Crystal record: TlTcO4 (I41/a)

This crystal was built from KTcO4 (I41/a) by replacing K by Rb, then replacing Rb by Tl.

The geometry is from PBEsol (VASP, 520 eV cutoff) under symmetry constraints. Single-point runs followed with the hybrid B3LYP (VASP). Values from the machine-learned potential SevenNet-0 follow a separate relaxation.

Computing times, on virtual CPUs of a shared server
Method | k-points | One run
PBEsol (VASP) | 5×5×5 | 3.2 min on 1 CPU
MS2 (VASP) | 5×5×5 | 4 min on 2 CPUs
B3LYP (VASP) | 3×3×3 | 6.5 min on 8 CPUs
SevenNet-0 | n/a | under 1 s on 1 CPU
One run is the wall time to compute the 12-atom cell from scratch, at fixed geometry with those k-points, plus any analysis of its bands, orbitals and charges, which differs between methods.

The B3LYP k-mesh misses a band edge, which was reached by a step of 0.29 eV along the PBEsol bands. Spin-orbit coupling is left out of the properties listed below, though the crystal holds Tl.

The crystal is tetragonal (I41/a). Its primitive cell in fractional coordinates:
a, b, c = 5.726, 5.726, 7.562 Å; α, β, γ = 112.25°, 67.75°, 90°
O 0.1952 0.7077 0.8472
O 0.0423 0.7924 0.3472
O 0.6105 0.5548 0.3472
O 0.9576 0.1395 0.8472
O 0.7924 0.6105 0.6528
O 0.1395 0.1952 0.1528
O 0.7077 0.9576 0.1528
O 0.5548 0.0423 0.6528
Tl 0.5 0.5 0
Tl 0.25 0.25 0.5
Tc 0 0 0
Tc 0.75 0.75 0.5

Property | PBEsol | B3LYP | SevenNet-0
Band gap (eV) | 2.20 | 3.39 | n/a
Formation energy (eV/atom) | −1.431 | n/a | −1.389
Volume per atom (Å³) | 17.45 | n/a | 19.43
Mean static permittivity | 12.0 | n/a | n/a
Bulk modulus (GPa) | 25 | n/a | 21

In PBEsol the gap is indirect; the valence edge is mainly O p and Tl s; the conduction edge is mainly Tc d and O p. Local-orbital LDA in the program SIESTA disagrees on the volume per atom, giving 15.66 Å³.

At 0 K, PBEsol finds no imaginary vibration at the zone centre.